Relaxed structures from a DFT study of Bi on Zn's site in ZnO (P63mc)

They can include metastable forms and reference structures, such as a clean host or a free molecule. Learned potentials proposed many of the starting structures, and made any amorphous part.

A periodic cell (BiO36Zn35, charge +3), relaxed in r2SCAN:
72
Lattice="9.7064 0 0 4.8532 8.406 0 0 0 10.4233" pbc="T T T"
Zn 3.345 1.895 0.024
Zn 6.384 1.89 0.018
Zn 8.033 4.748 0.024
Zn 11.404 4.751 0.027
Zn 6.512 7.384 0.02
Zn 12.922 7.382 0.021
O 3.221 1.866 1.976
O 6.485 1.864 1.973
O 4.855 4.67 1.958
O 8.098 4.657 1.98
O 11.316 4.656 1.979
O 6.468 7.482 1.975
O 9.706 7.47 1.963
O 12.948 7.482 1.975
O 9.709 1.868 2.13
Zn 4.853 0.926 2.602
Zn 3.249 3.74 2.611
Zn 6.457 3.737 2.61
Zn 4.853 6.524 2.61
Zn 8.097 6.54 2.608
Zn 11.319 6.54 2.604
Zn 1.698 0.885 2.712
Zn 8.009 0.886 2.712
Zn 9.707 3.824 2.717
O 4.855 0.933 4.567
O 3.247 3.742 4.575
O 6.468 3.74 4.574
O 4.858 6.532 4.574
O 8.099 6.542 4.572
O 11.326 6.538 4.569
O 1.62 0.933 4.655
O 8.091 0.935 4.655
O 9.707 3.738 4.658
Zn 3.265 1.886 5.199
Zn 6.444 1.886 5.202
Zn 4.859 4.671 5.215
Zn 8.059 4.687 5.204
Zn 11.357 4.684 5.202
Zn 6.474 7.438 5.202
Zn 12.946 7.438 5.201
Zn 9.718 7.477 5.197
Zn 9.711 1.868 5.258
O 3.261 1.887 7.173
O 6.458 1.887 7.174
O 4.86 4.672 7.189
O 8.069 4.676 7.176
O 11.356 4.676 7.176
O 6.473 7.446 7.175
O 12.954 7.445 7.174
O 9.713 7.471 7.166
O 9.714 1.867 7.297
Zn 1.68 0.902 7.675
Zn 8.037 0.9 7.676
Zn 9.713 3.795 7.677
Zn 4.857 0.924 7.783
Zn 3.253 3.74 7.815
Zn 6.463 3.738 7.815
Zn 4.858 6.526 7.813
Zn 8.102 6.54 7.783
Zn 11.322 6.539 7.785
O 1.75 0.865 9.723
O 7.986 0.871 9.724
O 9.714 3.885 9.728
O 4.86 0.917 9.757
O 3.234 3.735 9.797
O 6.494 3.732 9.797
O 4.864 6.558 9.794
O 8.114 6.552 9.76
O 11.316 6.552 9.759
Bi 9.723 1.87 10.407
Zn 4.867 4.676 10.412
Zn 9.72 7.479 10.418

A periodic cell (BiO36Zn35, charge +1), relaxed in r2SCAN:
72
Lattice="9.7064 0 0 4.8532 8.406 0 0 0 10.4233" pbc="T T T"
Zn 3.325 1.883 0.007
Zn 6.414 1.874 0.001
Bi 9.713 1.854 0.029
Zn 8.071 4.719 0.007
Zn 11.39 4.721 0.008
Zn 6.52 7.413 0.005
Zn 12.928 7.403 0
O 4.861 4.666 1.95
O 3.227 1.857 1.969
O 6.492 1.857 1.966
O 8.109 4.65 1.972
O 11.321 4.652 1.971
O 6.477 7.482 1.97
O 9.714 7.462 1.954
O 12.951 7.483 1.965
O 9.716 1.861 2.278
Zn 4.858 0.918 2.59
Zn 3.25 3.733 2.599
Zn 6.468 3.732 2.597
Zn 4.857 6.526 2.595
Zn 8.099 6.529 2.595
Zn 11.325 6.532 2.593
Zn 1.688 0.889 2.725
Zn 8.028 0.891 2.72
Zn 9.713 3.8 2.725
O 4.876 0.933 4.551
O 3.269 3.747 4.56
O 6.486 3.749 4.559
O 4.878 6.536 4.557
O 8.116 6.543 4.557
O 11.344 6.545 4.554
O 1.657 0.929 4.671
O 8.093 0.931 4.667
O 9.73 3.758 4.674
Zn 3.293 1.895 5.201
Zn 6.46 1.898 5.198
Zn 9.73 1.871 5.226
Zn 4.878 4.681 5.213
Zn 8.081 4.693 5.208
Zn 11.383 4.694 5.204
Zn 6.496 7.439 5.205
Zn 12.968 7.441 5.199
Zn 9.732 7.478 5.19
O 3.266 1.879 7.168
O 6.446 1.878 7.165
O 9.709 1.855 7.244
O 4.862 4.662 7.186
O 8.068 4.669 7.176
O 11.362 4.67 7.172
O 6.474 7.429 7.172
O 12.953 7.427 7.165
O 9.712 7.46 7.162
Zn 1.67 0.896 7.688
Zn 8.041 0.894 7.682
Zn 9.716 3.775 7.69
Zn 4.856 0.912 7.798
Zn 3.251 3.728 7.816
Zn 6.468 3.726 7.814
Zn 4.858 6.521 7.816
Zn 8.102 6.529 7.803
Zn 11.322 6.531 7.797
O 1.8 0.846 9.689
O 7.922 0.83 9.678
O 9.731 3.914 9.693
O 4.865 0.914 9.767
O 3.254 3.735 9.795
O 6.5 3.728 9.795
O 8.117 6.538 9.773
O 11.324 6.537 9.767
O 4.871 6.551 9.797
Zn 4.881 4.674 10.404
Zn 9.726 7.47 10.407

A periodic cell (BiO36Zn35, charge +2, atomic moments summing to 0.9 μB), relaxed in r2SCAN:
72
Lattice="9.7064 0 0 4.8532 8.406 0 0 0 10.4233" pbc="T T T"
Zn 3.344 1.893 0.014
Zn 6.388 1.885 0.008
Zn 8.04 4.742 0.014
Zn 11.405 4.744 0.016
Zn 6.513 7.385 0.011
Zn 12.921 7.381 0.01
O 3.225 1.862 1.965
O 6.496 1.861 1.963
O 4.862 4.667 1.951
O 8.108 4.653 1.968
O 11.322 4.651 1.968
O 6.475 7.481 1.965
O 9.714 7.469 1.956
O 12.955 7.482 1.964
O 9.715 1.864 2.132
Zn 4.859 0.923 2.598
Zn 3.256 3.736 2.61
Zn 6.465 3.735 2.606
Zn 4.859 6.521 2.607
Zn 8.103 6.536 2.604
Zn 11.323 6.535 2.599
Zn 1.702 0.881 2.712
Zn 8.015 0.882 2.713
Zn 9.713 3.818 2.714
O 4.862 0.936 4.558
O 3.252 3.741 4.569
O 6.476 3.74 4.566
O 4.863 6.534 4.566
O 8.106 6.542 4.564
O 11.332 6.538 4.559
O 1.627 0.931 4.65
O 8.1 0.936 4.652
O 9.714 3.738 4.653
Zn 3.272 1.887 5.199
Zn 6.451 1.889 5.201
Zn 4.867 4.674 5.211
Zn 8.067 4.688 5.203
Zn 11.364 4.686 5.202
Zn 6.482 7.436 5.201
Zn 12.953 7.437 5.201
Zn 9.724 7.48 5.194
Zn 9.721 1.871 5.256
O 3.259 1.883 7.172
O 6.458 1.883 7.173
O 4.86 4.668 7.187
O 8.071 4.67 7.176
O 11.353 4.669 7.175
O 6.472 7.441 7.175
O 12.954 7.44 7.174
O 9.713 7.469 7.164
O 9.712 1.858 7.295
Zn 1.681 0.896 7.67
Zn 8.035 0.894 7.675
Zn 9.712 3.788 7.674
Zn 4.857 0.921 7.777
Zn 3.253 3.737 7.806
Zn 6.464 3.736 7.808
Zn 4.859 6.522 7.806
Zn 8.103 6.536 7.776
Zn 11.32 6.535 7.777
O 1.748 0.866 9.72
O 7.989 0.868 9.722
O 9.719 3.873 9.724
O 4.862 0.914 9.754
O 3.24 3.733 9.793
O 6.497 3.728 9.794
O 8.116 6.548 9.756
O 11.316 6.547 9.755
O 4.865 6.557 9.791
Bi 9.718 1.869 10.402
Zn 4.872 4.677 10.408
Zn 9.72 7.476 10.413

A periodic cell (BiO70Zn69, charge +1), relaxed in r2SCAN:
140
Lattice="9.7064 5.604 -5.2116 3.2355 11.208 5.2116 11.3242 -2.802 5.2116" pbc="T T T"
O 8.09 4.681 -3.239
O 11.317 4.686 -3.236
O 9.702 7.47 -2.978
Zn 6.467 3.729 -2.609
Zn 9.706 3.746 -2.591
Zn 8.017 6.499 -2.503
Zn 11.388 6.504 -2.504
O 19.203 3.615 -0.713
O 6.468 3.739 -0.636
O 12.914 3.745 -0.631
O 16.111 3.726 -0.648
O 9.697 3.753 -0.622
O 8.08 6.533 -0.559
O 11.346 6.537 -0.556
O 14.561 6.551 -0.628
O 12.948 9.344 -0.619
O 9.717 9.36 -0.556
O 11.337 12.137 -0.628
Zn 3.339 1.875 0.005
Zn 6.498 1.878 0.005
Zn 9.7 1.885 -0.011
Zn 12.954 1.882 -0.01
Zn 4.861 4.674 0
Zn 8.076 4.658 0.032
Zn 11.31 4.662 0.039
Zn 14.52 4.687 -0.004
Zn 17.67 4.679 0.007
Zn 6.454 7.468 0.03
Zn 9.712 7.476 0.018
Zn 12.964 7.491 0.037
Zn 16.169 7.487 0.016
Zn 8.075 10.267 0.039
Zn 11.351 10.283 0.037
Zn 14.56 10.275 0.036
Zn 12.951 13.062 0.017
O 4.831 -0.925 1.971
O 3.22 1.868 1.973
O 6.46 1.879 1.982
O 9.675 1.889 1.967
O 12.97 1.888 1.967
O 16.189 1.875 1.967
O 1.61 4.657 1.973
O 4.84 4.663 1.973
O 8.068 4.666 1.998
O 11.318 4.666 2.006
O 14.566 4.68 1.969
O 17.803 4.668 1.973
O 6.457 7.457 1.997
O 9.704 7.471 1.995
O 12.952 7.482 2.008
O 16.192 7.476 1.991
O 19.422 7.461 1.977
O 8.081 10.272 2.005
O 11.337 10.279 2.008
O 14.56 10.277 2.01
O 17.787 10.271 1.994
O 9.717 13.078 1.968
O 12.951 13.089 1.992
O 16.168 13.075 1.993
Zn 11.322 1.003 2.506
Zn 4.854 0.936 2.606
Zn 8.073 0.943 2.607
Zn 14.575 0.943 2.6
Zn 3.235 3.736 2.62
Zn 6.452 3.741 2.626
Zn 16.169 3.737 2.603
Zn 9.689 3.751 2.616
Zn 12.951 3.754 2.606
Zn 4.847 6.52 2.626
Zn 8.084 6.536 2.608
Zn 11.326 6.544 2.607
Zn 14.571 6.54 2.606
Zn 17.802 6.536 2.621
Zn 6.474 9.318 2.616
Zn 9.712 9.34 2.607
Zn 12.946 9.344 2.644
Zn 16.176 9.341 2.635
Zn 19.405 9.342 2.609
Zn 8.108 12.143 2.605
Zn 14.559 12.143 2.636
Zn 17.792 12.144 2.604
Zn 11.33 12.152 2.606
Zn 16.173 14.939 2.609
Zn 21.032 6.611 2.708
O 11.321 1.151 4.504
O 5.039 12.03 4.503
O 8.091 0.933 4.593
O 14.552 0.929 4.584
O 6.464 3.741 4.601
O 16.179 3.732 4.576
O 9.686 3.789 4.588
O 12.959 3.787 4.579
O 4.853 6.529 4.6
O 8.093 6.541 4.585
O 11.327 6.547 4.584
O 14.573 6.543 4.579
O 17.805 6.522 4.589
O 3.234 9.342 4.593
O 6.505 9.295 4.588
O 9.716 9.338 4.584
O 12.953 9.347 4.626
O 16.178 9.342 4.619
O 19.407 9.313 4.581
O 8.141 12.131 4.578
O 14.56 12.143 4.621
O 17.787 12.14 4.577
O 20.987 12.091 4.564
O 11.334 12.152 4.578
Bi 11.31 -0.943 5.213
Zn 9.643 1.961 5.224
Zn 13.001 1.954 5.216
Zn 8.066 4.696 5.229
Zn 11.324 4.685 5.206
Zn 14.583 4.689 5.217
Zn 6.481 7.439 5.229
Zn 9.708 7.473 5.203
Zn 12.951 7.46 5.193
Zn 16.189 7.46 5.201
Zn 4.9 10.172 5.223
Zn 21.027 10.233 5.206
Zn 8.1 10.265 5.205
Zn 11.318 10.288 5.193
Zn 14.566 10.278 5.244
Zn 17.814 10.281 5.198
Zn 22.592 12.964 5.218
Zn 19.401 13.071 5.197
O 11.321 4.648 7.184
O 14.563 4.656 7.194
O 12.941 7.435 7.174
O 16.177 7.436 7.179
O 9.701 7.471 7.183
O 11.29 10.294 7.174
O 17.826 10.29 7.176
O 14.558 10.275 7.272
Zn 12.88 9.305 7.711
Zn 16.236 9.304 7.717
Zn 12.944 3.736 7.818
Zn 11.31 6.52 7.796
Zn 14.558 6.52 7.818
Zn 9.682 9.338 7.796

A periodic cell (BiO70Zn69, charge +2, atomic moments summing to 0.9 μB), relaxed in r2SCAN:
140
Lattice="9.7064 5.604 -5.2116 3.2355 11.208 5.2116 11.3242 -2.802 5.2116" pbc="T T T"
O 8.097 4.676 -3.242
O 11.318 4.685 -3.233
O 9.704 7.467 -3.1
Zn 6.469 3.727 -2.607
Zn 9.711 3.736 -2.586
Zn 8.005 6.486 -2.515
Zn 11.405 6.494 -2.504
O 1.771 0.842 -0.688
O 19.257 3.645 -0.688
O 6.469 3.738 -0.636
O 12.921 3.745 -0.629
O 16.126 3.72 -0.648
O 9.699 3.751 -0.62
O 8.088 6.536 -0.582
O 11.334 6.543 -0.571
O 14.56 6.55 -0.622
O 9.717 9.344 -0.571
O 12.95 9.344 -0.609
O 11.338 12.132 -0.624
Zn 3.369 1.889 0.022
Zn 6.496 1.878 0.004
Zn 9.694 1.885 -0.012
Zn 12.957 1.882 -0.015
Zn 4.864 4.673 0
Zn 8.077 4.659 0.027
Zn 11.314 4.664 0.034
Zn 14.527 4.686 -0.004
Zn 17.655 4.693 0.017
Zn 6.458 7.465 0.026
Zn 9.707 7.471 0.038
Zn 12.958 7.489 0.04
Zn 16.166 7.489 0.02
Zn 8.08 10.265 0.035
Zn 11.348 10.276 0.041
Zn 14.564 10.275 0.041
Zn 12.952 13.055 0.019
O 4.834 -0.923 1.977
O 3.221 1.871 1.976
O 6.458 1.879 1.981
O 9.673 1.889 1.975
O 12.972 1.889 1.969
O 16.191 1.873 1.966
O 1.615 4.65 1.975
O 4.842 4.661 1.972
O 8.069 4.669 1.992
O 11.319 4.669 2
O 14.568 4.677 1.969
O 17.806 4.668 1.97
O 6.461 7.455 1.992
O 9.702 7.469 2.003
O 12.949 7.481 2.009
O 16.191 7.473 1.994
O 19.425 7.452 1.977
O 8.087 10.269 2
O 11.336 10.274 2.01
O 14.562 10.275 2.017
O 17.791 10.263 1.994
O 9.719 13.078 1.968
O 12.952 13.084 1.993
O 16.169 13.072 1.995
Zn 11.323 1.012 2.469
Zn 4.857 0.937 2.615
Zn 8.067 0.945 2.607
Zn 14.579 0.942 2.594
Zn 3.244 3.738 2.637
Zn 6.455 3.741 2.627
Zn 16.169 3.735 2.605
Zn 9.689 3.757 2.612
Zn 12.951 3.757 2.602
Zn 4.853 6.518 2.627
Zn 8.084 6.534 2.614
Zn 11.327 6.543 2.612
Zn 14.568 6.538 2.606
Zn 17.799 6.536 2.625
Zn 6.482 9.313 2.613
Zn 9.713 9.338 2.612
Zn 12.948 9.342 2.65
Zn 16.177 9.338 2.638
Zn 19.408 9.339 2.611
Zn 8.114 12.137 2.601
Zn 11.33 12.147 2.607
Zn 14.56 12.141 2.64
Zn 17.792 12.135 2.602
Zn 16.179 14.933 2.612
Zn 21.036 6.623 2.707
O 11.323 1.107 4.523
O 8.095 0.932 4.594
O 14.551 0.923 4.579
O 6.467 3.741 4.601
O 16.18 3.729 4.576
O 9.697 3.783 4.587
O 12.953 3.777 4.577
O 4.858 6.53 4.6
O 8.094 6.54 4.59
O 11.329 6.548 4.589
O 14.569 6.536 4.581
O 17.807 6.52 4.591
O 3.24 9.344 4.592
O 6.51 9.306 4.587
O 9.721 9.336 4.589
O 12.959 9.348 4.638
O 16.176 9.336 4.629
O 19.416 9.313 4.581
O 8.135 12.125 4.576
O 11.33 12.149 4.582
O 14.559 12.139 4.632
O 17.787 12.133 4.579
O 20.995 12.103 4.563
Bi 11.327 -0.937 5.183
Zn 9.624 1.971 5.236
Zn 13.032 1.964 5.233
Zn 8.068 4.693 5.229
Zn 11.328 4.691 5.212
Zn 14.583 4.683 5.216
Zn 6.482 7.441 5.231
Zn 16.188 7.448 5.196
Zn 9.709 7.471 5.206
Zn 12.952 7.46 5.196
Zn 4.903 10.148 5.238
Zn 21.032 10.236 5.207
Zn 8.114 10.261 5.214
Zn 11.321 10.287 5.197
Zn 17.819 10.272 5.192
Zn 22.601 12.942 5.228
Zn 19.398 13.064 5.198
Zn 14.57 10.277 5.251
O 11.326 4.643 7.188
O 14.565 4.651 7.192
O 12.943 7.433 7.184
O 16.182 7.43 7.184
O 9.7 7.466 7.186
O 11.292 10.292 7.185
O 17.831 10.286 7.178
O 14.564 10.273 7.314
Zn 12.877 9.3 7.682
Zn 16.248 9.296 7.681
Zn 12.95 3.733 7.825
Zn 11.306 6.514 7.794
Zn 14.561 6.511 7.817
Zn 9.68 9.332 7.795

A periodic cell (BiO36Zn35, charge +3), relaxed in HSE06:
72
Lattice="9.7064 0 0 4.8532 8.406 0 0 0 10.4233" pbc="T T T"
Zn 3.367 1.916 0.04
Zn 6.359 1.917 0.038
Zn 7.996 4.757 0.038
Zn 11.432 4.758 0.04
Zn 6.501 7.346 0.037
Zn 12.93 7.347 0.037
Zn 9.717 7.477 0.011
O 4.855 4.668 1.945
O 3.225 1.866 1.976
O 6.487 1.867 1.976
O 9.711 1.868 1.956
O 8.096 4.659 1.976
O 11.32 4.658 1.976
O 6.468 7.48 1.975
O 9.709 7.471 1.97
O 12.951 7.481 1.976
Zn 4.856 0.921 2.617
Zn 3.253 3.743 2.62
Zn 6.455 3.744 2.62
Zn 4.855 6.516 2.62
Zn 8.102 6.542 2.618
Zn 11.316 6.542 2.617
Zn 1.726 0.869 2.709
Zn 7.985 0.871 2.709
Zn 9.707 3.855 2.708
O 1.614 0.941 4.641
O 4.86 0.935 4.572
O 8.106 0.942 4.64
O 3.248 3.741 4.576
O 6.471 3.742 4.576
O 9.712 3.727 4.641
O 4.86 6.533 4.576
O 8.098 6.542 4.574
O 11.33 6.541 4.573
Zn 3.273 1.891 5.202
Zn 6.448 1.891 5.202
Zn 4.86 4.672 5.216
Zn 8.062 4.689 5.201
Zn 11.365 4.688 5.201
Zn 6.475 7.436 5.202
Zn 12.953 7.438 5.202
Zn 9.715 7.476 5.199
Zn 9.714 1.87 5.256
O 3.257 1.88 7.184
O 6.459 1.881 7.184
O 4.856 4.668 7.194
O 8.071 4.678 7.183
O 11.348 4.678 7.183
O 6.472 7.447 7.184
O 12.95 7.449 7.184
O 9.711 7.471 7.173
O 9.712 1.867 7.357
Zn 1.684 0.895 7.631
Zn 8.031 0.897 7.635
Zn 9.71 3.808 7.629
Zn 4.858 0.919 7.783
Zn 3.25 3.74 7.798
Zn 6.462 3.741 7.798
Zn 4.856 6.522 7.798
Zn 8.105 6.544 7.781
Zn 11.316 6.544 7.782
O 1.661 0.907 9.775
O 4.862 0.919 9.771
O 8.065 0.917 9.776
O 3.225 3.728 9.791
O 6.492 3.732 9.791
O 9.707 3.786 9.774
O 8.112 6.55 9.771
O 4.862 6.555 9.791
O 11.318 6.55 9.771
Bi 9.72 1.876 10.354
Zn 4.859 4.671 10.404

A periodic cell (BiO36Zn35, charge +2, net moment 1 μB), relaxed in HSE06:
72
Lattice="9.7064 0 0 4.8532 8.406 0 0 0 10.4233" pbc="T T T"
Zn 3.349 1.897 0.017
Zn 6.385 1.897 0.016
Zn 8.025 4.741 0.017
Zn 11.411 4.743 0.017
Zn 6.508 7.37 0.017
Zn 12.929 7.373 0.016
O 4.861 4.666 1.946
O 3.23 1.862 1.968
O 6.491 1.862 1.968
O 8.106 4.657 1.969
O 11.322 4.657 1.968
O 6.475 7.481 1.969
O 9.714 7.468 1.961
O 12.954 7.481 1.968
O 9.715 1.865 2.097
Zn 4.86 0.922 2.604
Zn 3.254 3.739 2.604
Zn 6.466 3.739 2.604
Zn 4.86 6.52 2.604
Zn 8.103 6.538 2.605
Zn 11.324 6.538 2.604
Zn 1.709 0.881 2.71
Zn 8.011 0.881 2.71
Zn 9.713 3.828 2.71
O 1.628 0.935 4.646
O 4.864 0.932 4.564
O 8.1 0.934 4.645
O 3.252 3.739 4.565
O 6.477 3.739 4.565
O 9.718 3.734 4.647
O 4.864 6.532 4.566
O 8.1 6.538 4.564
O 11.334 6.539 4.564
Zn 3.275 1.888 5.199
Zn 6.454 1.888 5.199
Zn 9.716 1.867 5.246
Zn 4.865 4.67 5.205
Zn 8.07 4.684 5.199
Zn 11.366 4.685 5.199
Zn 6.48 7.439 5.199
Zn 12.956 7.439 5.2
Zn 9.717 7.472 5.189
O 3.26 1.878 7.176
O 6.46 1.878 7.176
O 4.86 4.666 7.184
O 8.075 4.676 7.176
O 11.352 4.676 7.176
O 6.475 7.445 7.177
O 12.952 7.446 7.177
O 9.713 7.468 7.165
O 9.714 1.865 7.287
Zn 1.677 0.899 7.664
Zn 8.044 0.9 7.665
Zn 9.713 3.793 7.663
Zn 4.86 0.918 7.784
Zn 3.252 3.738 7.799
Zn 6.467 3.738 7.8
Zn 4.86 6.522 7.8
Zn 8.105 6.539 7.783
Zn 11.321 6.54 7.784
O 1.735 0.868 9.736
O 8 0.875 9.737
O 9.715 3.859 9.735
O 4.866 0.916 9.767
O 3.235 3.729 9.788
O 6.492 3.73 9.789
O 4.864 6.548 9.789
O 8.114 6.545 9.767
O 11.322 6.547 9.767
Bi 9.717 1.868 10.401
Zn 4.864 4.669 10.402
Zn 9.718 7.472 10.419

A periodic cell (BiO36Zn35, charge +1), relaxed in HSE06:
72
Lattice="9.7064 0 0 4.8532 8.406 0 0 0 10.4233" pbc="T T T"
Zn 3.32 1.876 0.003
Zn 6.41 1.87 -0.001
Bi 9.71 1.851 0.032
Zn 8.067 4.718 0.002
Zn 11.383 4.718 0.004
Zn 6.514 7.41 0.001
O 3.235 1.859 1.969
O 6.497 1.858 1.967
O 4.867 4.668 1.954
O 8.115 4.657 1.97
O 11.326 4.658 1.97
O 6.484 7.485 1.969
O 9.719 7.468 1.959
O 12.956 7.485 1.967
O 9.723 1.867 2.255
Zn 4.865 0.923 2.592
Zn 3.254 3.736 2.595
Zn 6.478 3.735 2.594
Zn 4.865 6.53 2.593
Zn 8.105 6.535 2.594
Zn 11.331 6.536 2.593
Zn 1.691 0.896 2.718
Zn 8.042 0.897 2.716
Zn 9.72 3.801 2.719
O 4.868 0.929 4.557
O 3.26 3.74 4.562
O 6.481 3.74 4.561
O 4.87 6.53 4.56
O 8.107 6.538 4.559
O 11.338 6.538 4.558
O 1.649 0.924 4.667
O 8.089 0.924 4.664
O 9.724 3.752 4.668
Zn 3.283 1.888 5.203
Zn 6.457 1.887 5.201
Zn 9.723 1.867 5.223
Zn 4.872 4.672 5.209
Zn 8.076 4.686 5.205
Zn 11.373 4.686 5.204
Zn 6.488 7.437 5.204
Zn 12.96 7.436 5.201
Zn 9.723 7.472 5.191
O 3.27 1.882 7.171
O 6.454 1.881 7.168
O 9.715 1.86 7.247
O 4.867 4.666 7.186
O 8.075 4.675 7.175
O 11.363 4.674 7.173
O 6.48 7.437 7.173
O 12.956 7.433 7.168
O 9.717 7.465 7.167
Zn 1.676 0.902 7.688
Zn 8.047 0.899 7.683
Zn 9.719 3.781 7.689
Zn 4.862 0.919 7.797
Zn 3.256 3.735 7.81
Zn 6.475 3.733 7.81
Zn 4.864 6.526 7.81
Zn 8.107 6.535 7.799
Zn 11.327 6.535 7.797
O 7.939 0.838 9.688
O 1.778 0.853 9.698
O 9.726 3.888 9.701
O 4.861 0.913 9.771
O 3.247 3.73 9.797
O 6.494 3.726 9.797
O 4.867 6.547 9.797
O 8.111 6.537 9.775
O 11.321 6.535 9.772
Zn 4.872 4.671 10.407
Zn 12.922 7.402 10.422
Zn 9.719 7.466 10.41

A periodic cell (BiO36Zn35, charge +3), relaxed in DD-RSH-CAM:
72
Lattice="9.7064 0 0 4.8532 8.406 0 0 0 10.4233" pbc="T T T"
Zn 3.369 1.917 0.037
Zn 6.356 1.918 0.036
Zn 7.992 4.758 0.036
Zn 11.435 4.76 0.037
Zn 6.499 7.343 0.036
Zn 12.93 7.345 0.036
Zn 9.716 7.476 0.008
O 9.712 1.87 1.916
O 4.856 4.668 1.945
O 3.224 1.866 1.974
O 6.49 1.867 1.974
O 8.1 4.657 1.974
O 11.319 4.656 1.974
O 6.468 7.483 1.974
O 9.71 7.471 1.971
O 12.953 7.484 1.974
Zn 4.857 0.922 2.617
Zn 3.255 3.744 2.622
Zn 6.456 3.745 2.622
Zn 4.856 6.516 2.622
Zn 8.102 6.542 2.617
Zn 11.318 6.543 2.617
Zn 1.728 0.87 2.709
Zn 7.985 0.871 2.708
Zn 9.709 3.858 2.711
O 1.616 0.939 4.64
O 4.86 0.934 4.572
O 8.103 0.94 4.638
O 3.246 3.74 4.578
O 6.472 3.741 4.578
O 9.712 3.729 4.641
O 4.86 6.533 4.578
O 8.097 6.541 4.573
O 11.329 6.541 4.572
Zn 3.274 1.89 5.204
Zn 6.447 1.891 5.203
Zn 9.713 1.869 5.239
Zn 4.859 4.671 5.216
Zn 8.061 4.689 5.203
Zn 11.365 4.689 5.204
Zn 6.475 7.436 5.203
Zn 12.952 7.437 5.203
Zn 9.714 7.474 5.202
O 3.253 1.877 7.188
O 6.463 1.879 7.187
O 4.857 4.669 7.197
O 8.076 4.676 7.188
O 11.344 4.676 7.188
O 6.473 7.453 7.188
O 9.711 7.472 7.179
O 12.95 7.455 7.188
O 9.712 1.869 7.335
Zn 1.676 0.901 7.629
Zn 8.041 0.903 7.631
Zn 9.71 3.799 7.628
Zn 4.858 0.922 7.783
Zn 3.25 3.741 7.796
Zn 6.463 3.741 7.796
Zn 4.857 6.524 7.797
Zn 8.104 6.544 7.781
Zn 11.319 6.544 7.782
O 1.643 0.919 9.791
O 4.862 0.92 9.774
O 8.08 0.926 9.79
O 3.225 3.728 9.794
O 6.492 3.73 9.794
O 9.709 3.765 9.791
O 8.11 6.55 9.775
O 4.861 6.555 9.794
O 11.318 6.551 9.774
Bi 9.712 1.863 10.348
Zn 4.859 4.671 10.403

A periodic cell (BiO36Zn35, charge +2, net moment 1 μB), relaxed in DD-RSH-CAM:
72
Lattice="9.7064 0 0 4.8532 8.406 0 0 0 10.4233" pbc="T T T"
Zn 3.348 1.897 0.016
Zn 6.386 1.897 0.015
Zn 8.025 4.739 0.016
Zn 11.41 4.741 0.016
Zn 6.506 7.37 0.016
Zn 12.931 7.374 0.015
O 4.861 4.667 1.947
O 3.231 1.861 1.968
O 6.49 1.861 1.968
O 8.106 4.659 1.969
O 11.322 4.659 1.968
O 6.476 7.481 1.969
O 9.714 7.469 1.963
O 12.952 7.481 1.968
O 9.714 1.865 2.083
Zn 4.861 0.921 2.605
Zn 3.254 3.739 2.604
Zn 6.467 3.739 2.604
Zn 4.86 6.521 2.604
Zn 8.104 6.538 2.606
Zn 11.324 6.539 2.605
Zn 1.709 0.882 2.706
Zn 8.011 0.881 2.706
Zn 9.714 3.829 2.706
O 1.628 0.934 4.643
O 4.864 0.932 4.566
O 8.099 0.933 4.642
O 3.251 3.738 4.566
O 6.477 3.738 4.567
O 9.718 3.734 4.644
O 4.864 6.532 4.567
O 8.099 6.537 4.566
O 11.334 6.538 4.566
Zn 3.274 1.887 5.199
Zn 6.455 1.886 5.2
Zn 9.716 1.867 5.24
Zn 4.864 4.67 5.203
Zn 8.071 4.683 5.199
Zn 11.365 4.684 5.199
Zn 6.479 7.44 5.199
Zn 12.956 7.439 5.2
Zn 9.717 7.471 5.191
O 3.259 1.876 7.177
O 6.461 1.876 7.178
O 4.86 4.666 7.185
O 8.077 4.676 7.177
O 11.35 4.676 7.177
O 6.476 7.448 7.177
O 12.951 7.448 7.178
O 9.713 7.468 7.169
O 9.714 1.866 7.281
Zn 1.674 0.901 7.662
Zn 8.047 0.902 7.663
Zn 9.713 3.79 7.661
Zn 4.86 0.92 7.786
Zn 3.252 3.738 7.796
Zn 6.469 3.738 7.797
Zn 4.86 6.523 7.798
Zn 8.104 6.539 7.785
Zn 11.322 6.54 7.786
O 1.723 0.875 9.741
O 8.013 0.883 9.742
O 9.715 3.844 9.74
O 4.867 0.918 9.772
O 3.235 3.729 9.79
O 6.491 3.73 9.79
O 4.864 6.547 9.791
O 8.112 6.543 9.772
O 11.324 6.546 9.772
Bi 9.717 1.868 10.408
Zn 4.863 4.668 10.402
Zn 9.718 7.471 10.418
